Relaxed structures: PtNiGeSi

In PtNiGeSi, every Pt atom was replaced by Ru or Pd. Each began in the structure of PtNiGeSi, and the atoms and the lattice relaxed within its symmetry.

RuNiGeSi (Pm), relaxed in PBE:
{"group": "Pm", "cell": {"a": 5.678, "b": 3.108, "c": 6.196, "beta": 90.12}, "sites": [["Ge", "1a", 0.1916, 0, 0.4255], ["Ge", "1b", 0.8113, 0.5, 0.556], ["Ni", "1b", 0.5033, 0.5, 0.2936], ["Ni", "1b", 0.9903, 0.5, 0.1892], ["Ru", "1a", 0.0067, 0, 0.8201], ["Ru", "1a", 0.5026, 0, 0.7018], ["Si", "1a", 0.6837, 0, 0.0665], ["Si", "1b", 0.3105, 0.5, 0.9474]]}

PdNiGeSi (Pm), relaxed in PBE:
{"group": "Pm", "cell": {"a": 5.502, "b": 3.461, "c": 6.047, "beta": 90.03}, "sites": [["Ge", "1a", 0.1905, 0, 0.3931], ["Ge", "1b", 0.8209, 0.5, 0.5623], ["Ni", "1b", 0.5011, 0.5, 0.2936], ["Ni", "1b", 0.986, 0.5, 0.1859], ["Pd", "1a", 0.0043, 0, 0.8281], ["Pd", "1a", 0.4982, 0, 0.6983], ["Si", "1a", 0.6814, 0, 0.0947], ["Si", "1b", 0.3175, 0.5, 0.944]]}
